Relaxed structures: W3MoSe8

In W3MoSe8, every Se atom was replaced by S or Te. Each began in the structure of W3MoSe8, and the atoms and the lattice relaxed within its symmetry.

W3MoTe8 (P-6m2), relaxed in rev-vdW-DF2 (Quantum ESPRESSO):
{"group": "P-6m2", "cell": {"a": 3.549, "c": 28.212}, "sites": [["Mo", "1a", 0, 0, 0], ["Te", "2g", 0, 0, 0.1852], ["Te", "2g", 0, 0, 0.3145], ["Te", "2h", "1/3", "2/3", 0.0644], ["Te", "2h", "1/3", "2/3", 0.4354], ["W", "1b", 0, 0, 0.5], ["W", "2h", "1/3", "2/3", 0.2499]]}

W3MoS8 (P-6m2), held on the lattice of W3MoSe8, relaxed in rev-vdW-DF2 (Quantum ESPRESSO):
{"group": "P-6m2", "cell": {"a": 3.302, "c": 26.198}, "sites": [["Mo", "1a", 0, 0, 0], ["S", "2g", 0, 0, 0.1905], ["S", "2g", 0, 0, 0.3079], ["S", "2h", "1/3", "2/3", 0.0584], ["S", "2h", "1/3", "2/3", 0.4413], ["W", "1b", 0, 0, 0.5], ["W", "2h", "1/3", "2/3", 0.2492]]}
